Relaxed structures: Y3Tl

In strained Y3Tl, one Tl atom in 9 was replaced by In, Sn or Hg. All runs used one cell of 36 atoms, in which the atoms and the lattice normal to the strained plane relaxed.

Y3Tl (R-3m), under +0.75% of biaxial strain in the (111) plane, relaxed in PBEsol (our DFT code):
{"group": "R-3m", "cell": {"a": 6.816, "c": 8.251}, "sites": [["Tl", "3a", 0, 0, 0], ["Y", "9e", 0, 0.5, 0]]}

Y3Tl (R-3m), under +0.75% of biaxial strain in the (111) plane, relaxed in SOGGA (VASP):
{"group": "R-3m", "cell": {"a": 6.816, "c": 8.22}, "sites": [["Tl", "3a", 0, 0, 0], ["Y", "9e", 0, 0.5, 0]]}

Y3Tl (R-3m), under +0.75% of biaxial strain in the (111) plane, relaxed in r2SCAN (our DFT code):
{"group": "R-3m", "cell": {"a": 6.816, "c": 8.461}, "sites": [["Tl", "3a", 0, 0, 0], ["Y", "9e", 0, 0.5, 0]]}

Y3Tl (R-3m), under +0.75% of biaxial strain in the (111) plane, relaxed in HSE06 (our DFT code):
{"group": "R-3m", "cell": {"a": 6.816, "c": 8.512}, "sites": [["Tl", "3a", 0, 0, 0], ["Y", "9e", 0, 0.5, 0]]}

In substituting for Tl in Y3Tl (R-3m), under +0.75% of biaxial strain in the (111) plane, 1 in 9, relaxed in PBEsol (our DFT code):
{"group": "R-3", "cell": {"a": 11.805, "c": 24.758}, "sites": [["In", "3a", 0, 0, 0], ["Tl", "6c", 0, 0, 0.3333], ["Tl", "18f", 0, 0.3334, 0.8889], ["Y", "9e", 0, 0.5, 0], ["Y", "18f", 0.0001, 0.8334, 0.5555], ["Y", "18f", 0.0001, 0.8334, 0.2223], ["Y", "18f", 0.0003, 0.1665, 0.1109], ["Y", "18f", 0.0007, 0.5002, 0.6666]]}

In substituting for Tl in Y3Tl (R-3m), under +0.75% of biaxial strain in the (111) plane, 1 in 9, relaxed in SOGGA (VASP):
{"group": "R-3", "cell": {"a": 11.805, "c": 24.665}, "sites": [["In", "3a", 0, 0, 0], ["Tl", "6c", 0, 0, 0.3334], ["Tl", "18f", 0, 0.3333, 0.2222], ["Y", "9e", 0, 0.5, 0], ["Y", "18f", 0.0001, 0.8334, 0.5555], ["Y", "18f", 0.0002, 0.8334, 0.2223], ["Y", "18f", 0.0003, 0.1665, 0.111], ["Y", "18f", 0.0007, 0.5002, 0.6666]]}

In substituting for Tl in Y3Tl (R-3m), under +0.75% of biaxial strain in the (111) plane, 1 in 9, relaxed in r2SCAN (our DFT code):
{"group": "R-3", "cell": {"a": 11.805, "c": 25.379}, "sites": [["In", "3a", 0, 0, 0], ["Tl", "6c", 0, 0, 0.3334], ["Tl", "18f", 0, 0.3335, 0.5556], ["Y", "9e", 0, 0.5, 0], ["Y", "18f", 0, 0.1669, 0.4447], ["Y", "18f", 0.0005, 0.4998, 0.6664], ["Y", "18f", 0.0007, 0.1666, 0.1107], ["Y", "18f", 0.0008, 0.8339, 0.2223]]}

In substituting for Tl in Y3Tl (R-3m), under +0.75% of biaxial strain in the (111) plane, 1 in 9, relaxed in HSE06 (our DFT code):
{"group": "R-3", "cell": {"a": 11.805, "c": 25.519}, "sites": [["In", "3a", 0, 0, 0], ["Tl", "6c", 0, 0, 0.3337], ["Tl", "18f", 0.0002, 0.3339, 0.5556], ["Y", "9e", 0, 0.5, 0], ["Y", "18f", 0.0002, 0.1678, 0.4452], ["Y", "18f", 0.0008, 0.4991, 0.666], ["Y", "18f", 0.0019, 0.1665, 0.1104], ["Y", "18f", 0.0022, 0.835, 0.2226]]}

Sn substituting for Tl in Y3Tl (R-3m), under +0.75% of biaxial strain in the (111) plane, 1 in 9, relaxed in PBEsol (our DFT code):
{"group": "R-3", "cell": {"a": 11.805, "c": 24.724}, "sites": [["Sn", "3a", 0, 0, 0], ["Tl", "6c", 0, 0, 0.3335], ["Tl", "18f", 0, 0.3334, 0.5555], ["Y", "9e", 0, 0.5, 0], ["Y", "18f", 0.0002, 0.8335, 0.2223], ["Y", "18f", 0.0003, 0.8332, 0.5555], ["Y", "18f", 0.0006, 0.1662, 0.1106], ["Y", "18f", 0.0016, 0.5006, 0.6665]]}

Sn substituting for Tl in Y3Tl (R-3m), under +0.75% of biaxial strain in the (111) plane, 1 in 9, relaxed in SOGGA (VASP):
{"group": "R-3", "cell": {"a": 11.805, "c": 24.63}, "sites": [["Sn", "3a", 0, 0, 0], ["Tl", "6c", 0, 0, 0.3335], ["Tl", "18f", 0, 0.3334, 0.5555], ["Y", "9e", 0, 0.5, 0], ["Y", "18f", 0.0002, 0.8335, 0.2223], ["Y", "18f", 0.0003, 0.8332, 0.5555], ["Y", "18f", 0.0006, 0.1662, 0.1107], ["Y", "18f", 0.0016, 0.5007, 0.6665]]}

Sn substituting for Tl in Y3Tl (R-3m), under +0.75% of biaxial strain in the (111) plane, 1 in 9, relaxed in r2SCAN (our DFT code):
{"group": "R-3", "cell": {"a": 11.805, "c": 25.34}, "sites": [["Sn", "3a", 0, 0, 0], ["Tl", "6c", 0, 0, 0.3336], ["Tl", "18f", 0.0002, 0.3338, 0.5555], ["Y", "9e", 0, 0.5, 0], ["Y", "18f", 0.0004, 0.8328, 0.5551], ["Y", "18f", 0.0012, 0.8341, 0.2223], ["Y", "18f", 0.0012, 0.4998, 0.6662], ["Y", "18f", 0.0015, 0.1663, 0.1104]]}

Sn substituting for Tl in Y3Tl (R-3m), under +0.75% of biaxial strain in the (111) plane, 1 in 9, relaxed in HSE06 (our DFT code):
{"group": "R-3", "cell": {"a": 11.805, "c": 25.499}, "sites": [["Sn", "3a", 0, 0, 0], ["Tl", "6c", 0, 0, 0.3338], ["Tl", "18f", 0.0003, 0.3342, 0.5555], ["Y", "9e", 0, 0.5, 0], ["Y", "18f", 0.0004, 0.8319, 0.5545], ["Y", "18f", 0.0028, 0.4992, 0.6655], ["Y", "18f", 0.0028, 0.8351, 0.2227], ["Y", "18f", 0.0032, 0.1657, 0.1097]]}

Hg substituting for Tl in Y3Tl (R-3m), under +0.75% of biaxial strain in the (111) plane, 1 in 9, relaxed in PBEsol (our DFT code):
{"group": "R-3", "cell": {"a": 11.805, "c": 24.709}, "sites": [["Hg", "3a", 0, 0, 0], ["Tl", "6c", 0, 0, 0.3331], ["Tl", "18f", 0.0004, 0.3343, 0.8888], ["Y", "9e", 0, 0.5, 0], ["Y", "18f", 0.0004, 0.1658, 0.1104], ["Y", "18f", 0.0006, 0.1673, 0.778], ["Y", "18f", 0.0012, 0.8338, 0.5556], ["Y", "18f", 0.0012, 0.5006, 0.6666]]}

Hg substituting for Tl in Y3Tl (R-3m), under +0.75% of biaxial strain in the (111) plane, 1 in 9, relaxed in SOGGA (VASP):
{"group": "R-3", "cell": {"a": 11.805, "c": 24.614}, "sites": [["Hg", "3a", 0, 0, 0], ["Tl", "6c", 0, 0, 0.3331], ["Tl", "18f", 0.0004, 0.3343, 0.8888], ["Y", "9e", 0, 0.5, 0], ["Y", "18f", 0.0004, 0.1658, 0.1104], ["Y", "18f", 0.0006, 0.1673, 0.778], ["Y", "18f", 0.0011, 0.8338, 0.5556], ["Y", "18f", 0.0012, 0.5006, 0.6666]]}

Hg substituting for Tl in Y3Tl (R-3m), under +0.75% of biaxial strain in the (111) plane, 1 in 9, relaxed in r2SCAN (our DFT code):
{"group": "R-3", "cell": {"a": 11.805, "c": 25.339}, "sites": [["Hg", "3a", 0, 0, 0], ["Tl", "6c", 0, 0, 0.3331], ["Tl", "18f", 0.0004, 0.3341, 0.8889], ["Y", "9e", 0, 0.5, 0], ["Y", "18f", 0.0004, 0.1671, 0.7779], ["Y", "18f", 0.0004, 0.1659, 0.1105], ["Y", "18f", 0.0009, 0.8337, 0.5556], ["Y", "18f", 0.0016, 0.5007, 0.6665]]}

Hg substituting for Tl in Y3Tl (R-3m), under +0.75% of biaxial strain in the (111) plane, 1 in 9, relaxed in HSE06 (our DFT code):
{"group": "R-3", "cell": {"a": 11.805, "c": 25.499}, "sites": [["Hg", "3a", 0, 0, 0], ["Tl", "6c", 0, 0, 0.3331], ["Tl", "18f", 0.0003, 0.3342, 0.8888], ["Y", "9e", 0, 0.5, 0], ["Y", "18f", 0.0005, 0.1671, 0.778], ["Y", "18f", 0.0005, 0.1661, 0.1106], ["Y", "18f", 0.0011, 0.8338, 0.5556], ["Y", "18f", 0.0012, 0.5004, 0.6665]]}
